Relaxed structures: WMoS3Se

In strained WMoS3Se, one Se atom in 4 was replaced by As, Br or Sb. All runs used one cell of 24 atoms, in which the atoms and the lattice normal to the strained plane relaxed.

WMoS3Se (R3m), under -1.5% of biaxial strain in the (0001) plane (on the ordered crystal's own axes), relaxed in rev-vdW-DF2 (VASP):
{"group": "R3m", "cell": {"a": 3.157, "c": 37.807}, "sites": [["Mo", "3a", 0, 0, 0.499], ["S", "3a", 0, 0, 0.1241], ["S", "3a", 0, 0, 0.2072], ["S", "3a", 0, 0, 0.7115], ["Se", "3a", 0, 0, 0.6236], ["W", "3a", 0, 0, 0.0033]]}

As substituting for Se in WMoS3Se (R3m), under -1.5% of biaxial strain in the (0001) plane (on the ordered crystal's own axes), 1 in 4, relaxed in rev-vdW-DF2 (VASP):
{"group": "R3m", "cell": {"a": 6.313, "c": 37.697}, "sites": [["As", "3a", 0, 0, 0.879], ["Mo", "3a", 0, 0, 0.0011], ["Mo", "9b", 0.1667, 0.3334, 0.3345], ["S", "3a", 0, 0, 0.2928], ["S", "3a", 0, 0, 0.3762], ["S", "3a", 0, 0, 0.7873], ["S", "9b", 0.0003, 0.5002, 0.2928], ["S", "9b", 0.001, 0.5005, 0.7883], ["S", "9b", 0.1668, 0.3336, 0.7095], ["Se", "9b", 0.1668, 0.3336, 0.2093], ["W", "3a", 0, 0, 0.4963], ["W", "9b", 0.0074, 0.5037, 0.4964]]}

Br substituting for Se in WMoS3Se (R3m), under -1.5% of biaxial strain in the (0001) plane (on the ordered crystal's own axes), 1 in 4, relaxed in rev-vdW-DF2 (VASP):
{"group": "R3m", "cell": {"a": 6.313, "c": 38.059}, "sites": [["Br", "3a", 0, 0, 0.8821], ["Mo", "3a", 0, 0, 0.001], ["Mo", "9b", 0.1667, 0.3334, 0.3345], ["S", "3a", 0, 0, 0.2931], ["S", "3a", 0, 0, 0.3759], ["S", "3a", 0, 0, 0.7856], ["S", "9b", 0.0007, 0.5004, 0.2931], ["S", "9b", 0.0059, 0.5029, 0.7889], ["S", "9b", 0.1669, 0.3337, 0.7091], ["Se", "9b", 0.0012, 0.5006, 0.8753], ["W", "3a", 0, 0, 0.4962], ["W", "9b", 0.016, 0.508, 0.4961]]}

Sb substituting for Se in WMoS3Se (R3m), under -1.5% of biaxial strain in the (0001) plane (on the ordered crystal's own axes), 1 in 4, spin-polarized, relaxed in rev-vdW-DF2 (VASP):
{"group": "R3m", "cell": {"a": 6.313, "c": 38.466}, "sites": [["Mo", "3a", 0, 0, 0.0018], ["Mo", "9b", 0.0003, 0.5002, 0.0021], ["S", "3a", 0, 0, 0.2943], ["S", "3a", 0, 0, 0.3763], ["S", "3a", 0, 0, 0.7869], ["S", "9b", 0.0008, 0.5004, 0.7876], ["S", "9b", 0.0015, 0.5008, 0.2945], ["S", "9b", 0.167, 0.3339, 0.7095], ["Sb", "3a", 0, 0, 0.8839], ["Se", "9b", 0.1671, 0.3343, 0.2072], ["W", "3a", 0, 0, 0.4951], ["W", "9b", 0.0056, 0.5028, 0.4948]]}
